Relaxed structures: Ni2GeSi

Films of Ni2GeSi with (100) faces were cut to different thicknesses. Each has the bulk's composition, and bare surfaces. Indices refer to the conventional cell of the ordered crystal (Pmn21). The in-plane lattice was held at the bulk's, and all atoms relaxed.

The (100) surface of Ni2GeSi (Pmn21), 6.7 Å film, relaxed in PBEsol (VASP):
16
Lattice="5.2592 0 0 0 5.6494 0 0 0 18.0353" pbc="T T F"
Ge 3.015 5.228 6.46
Si 0.387 3.191 6.622
Ni 1.216 1.082 6.657
Ni 3.93 1.752 6.663
Ni 1.308 4.588 8.149
Si 4.92 0.472 8.189
Ge 2.321 2.368 8.21
Ni 4.047 3.916 8.16
Si 0.339 3.296 9.846
Ge 2.938 5.192 9.825
Ni 1.212 1.091 9.875
Ni 3.952 1.763 9.886
Si 4.872 0.367 11.413
Ni 4.043 3.907 11.379
Ni 1.33 4.577 11.372
Ge 2.244 2.404 11.575
